Relaxed structures: TiVCN

One point defect at a time was put into TiVCN: N-on-C antisite; N vacancy. The perfect cell has 32 atoms. Its lattice was held, and the atoms relaxed.

A neutral N-on-C antisite in TiVCN (P4/mmm), 32-atom cell, relaxed in r2SCAN (VASP):
{"group": "I4/mmm", "cell": {"a": 8.36, "c": 8.484}, "sites": [["C", "2b", 0, 0, 0.5], ["C", "4c", 0, 0.5, 0], ["C", "8h", 0.2494, 0.2494, 0], ["N", "2a", 0, 0, 0], ["N", "16n", 0, 0.2496, 0.2488], ["Ti", "4d", 0, 0.5, 0.25], ["Ti", "4e", 0, 0, 0.2458], ["Ti", "8f", 0.25, 0.25, 0.25], ["V", "8i", 0, 0.2634, 0], ["V", "8j", 0, 0.2441, 0.5]]}

A neutral N-on-C antisite in TiVCN (P4/mmm), 32-atom cell, relaxed in PBEsol (Quantum ESPRESSO):
{"group": "I4/mmm", "cell": {"a": 8.3, "c": 8.391}, "sites": [["C", "2b", 0, 0, 0.5], ["C", "4c", 0, 0.5, 0], ["C", "8h", 0.2494, 0.2494, 0], ["N", "2a", 0, 0, 0], ["N", "16n", 0, 0.2497, 0.2491], ["Ti", "4d", 0, 0.5, 0.25], ["Ti", "4e", 0, 0, 0.2467], ["Ti", "8f", 0.25, 0.25, 0.25], ["V", "8i", 0, 0.2613, 0], ["V", "8j", 0, 0.2457, 0.5]]}

A neutral N vacancy in TiVCN (P4/mmm), 32-atom cell, relaxed in r2SCAN (VASP):
{"group": "I4/mmm", "cell": {"a": 8.36, "c": 8.484}, "sites": [["C", "16n", 0, 0.2476, 0.2487], ["N", "2b", 0, 0, 0.5], ["N", "4c", 0, 0.5, 0], ["N", "8h", 0.2493, 0.2493, 0], ["Ti", "8i", 0, 0.2597, 0], ["Ti", "8j", 0, 0.2499, 0.5], ["V", "4d", 0, 0.5, 0.25], ["V", "4e", 0, 0, 0.2641], ["V", "8f", 0.25, 0.25, 0.25]]}

A neutral N vacancy in TiVCN (P4/mmm), 32-atom cell, relaxed in PBEsol (Quantum ESPRESSO):
{"group": "I4/mmm", "cell": {"a": 8.3, "c": 8.391}, "sites": [["C", "16n", 0, 0.2476, 0.2487], ["N", "2b", 0, 0, 0.5], ["N", "4c", 0, 0.5, 0], ["N", "8h", 0.2492, 0.2492, 0], ["Ti", "8i", 0, 0.2603, 0], ["Ti", "8j", 0, 0.2503, 0.5], ["V", "4d", 0, 0.5, 0.25], ["V", "4e", 0, 0, 0.2656], ["V", "8f", 0.25, 0.25, 0.25]]}
